Relaxed structures: LuN

The amount of Hf in strained LuN was varied, by putting it in place of one Lu atom in cells of 32, 16 and 8 atoms. In each cell the atoms and the lattice normal to the strained plane relaxed.

LuN (I4/mmm), under -0.8% of biaxial strain in the (001) plane, relaxed in PBEsol (VASP):
{"group": "I4/mmm", "cell": {"a": 3.296, "c": 4.714}, "sites": [["Lu", "2a", 0, 0, 0], ["N", "2b", 0, 0, 0.5]]}

Hf substituting for Lu in LuN (I4/mmm), under -0.8% of biaxial strain in the (001) plane, 6.25% Hf, relaxed in PBEsol (VASP):
{"group": "I4/mmm", "cell": {"a": 9.322, "c": 9.375}, "sites": [["Hf", "2a", 0, 0, 0], ["Lu", "2b", 0, 0, 0.5], ["Lu", "4c", 0, 0.5, 0], ["Lu", "8h", 0.25, 0.25, 0], ["Lu", "16n", 0, 0.25, 0.25], ["N", "4d", 0, 0.5, 0.25], ["N", "4e", 0, 0, 0.2417], ["N", "8f", 0.25, 0.25, 0.25], ["N", "8i", 0, 0.242, 0], ["N", "8j", 0, 0.25, 0.5]]}

Hf substituting for Lu in LuN (I4/mmm), under -0.8% of biaxial strain in the (001) plane, 12.5% Hf, relaxed in PBEsol (VASP):
{"group": "I4/mmm", "cell": {"a": 6.591, "c": 9.324}, "sites": [["Hf", "2a", 0, 0, 0], ["Lu", "2b", 0, 0, 0.5], ["Lu", "4c", 0, 0.5, 0], ["Lu", "8f", 0.25, 0.25, 0.25], ["N", "4d", 0, 0.5, 0.25], ["N", "4e", 0, 0, 0.2438], ["N", "8h", 0.2437, 0.2437, 0]]}

Hf substituting for Lu in LuN (I4/mmm), under -0.8% of biaxial strain in the (001) plane, 25% Hf, relaxed in PBEsol (VASP):
8
Lattice="-3.2957 3.2957 0 -3.2957 -3.2957 0 0 3.2957 4.6192" pbc="T T T"
N -1.648 -1.648 0
Lu -3.296 0 0
Hf 0 0 0
N -1.648 1.648 0
N -3.296 3.296 2.236
Lu -4.944 1.648 2.31
Lu -1.648 1.648 2.31
N -3.296 0 2.383
